Relaxed structures: Bi2Sr2CaCu2O8

In Bi2Sr2CaCu2O8, every Ca atom was replaced by Mg or Cd. Each began in the structure of Bi2Sr2CaCu2O8, and the atoms and the lattice relaxed within its symmetry.

Bi2Sr2CaCu2O8 (I4/mmm), unstable to distortion according to a learned potential, relaxed in PBE+D3(BJ) (VASP):
{"group": "I4/mmm", "cell": {"a": 3.731, "c": 30.955}, "sites": [["Bi", "4e", 0, 0, 0.2988], ["Ca", "2a", 0, 0, 0], ["Cu", "4e", 0, 0, 0.4512], ["O", "4e", 0, 0, 0.1999], ["O", "4e", 0, 0, 0.3652], ["O", "8g", 0, 0.5, 0.0513], ["Sr", "4e", 0, 0, 0.11]]}

Bi2Sr2MgCu2O8 (I4/mmm), unstable to distortion according to a learned potential, relaxed in PBE+D3(BJ) (VASP):
{"group": "I4/mmm", "cell": {"a": 3.695, "c": 30.416}, "sites": [["Bi", "4e", 0, 0, 0.2999], ["Cu", "4e", 0, 0, 0.4557], ["Mg", "2a", 0, 0, 0], ["O", "4e", 0, 0, 0.1983], ["O", "4e", 0, 0, 0.3679], ["O", "8g", 0, 0.5, 0.0459], ["Sr", "4e", 0, 0, 0.1072]]}

Bi2Sr2CdCu2O8 (I4/mmm), unstable to distortion according to a learned potential, relaxed in PBE+D3(BJ) (VASP):
{"group": "I4/mmm", "cell": {"a": 3.732, "c": 30.976}, "sites": [["Bi", "4e", 0, 0, 0.2988], ["Cd", "2a", 0, 0, 0], ["Cu", "4e", 0, 0, 0.4525], ["O", "4e", 0, 0, 0.1998], ["O", "4e", 0, 0, 0.3651], ["O", "8g", 0, 0.5, 0.0519], ["Sr", "4e", 0, 0, 0.1099]]}
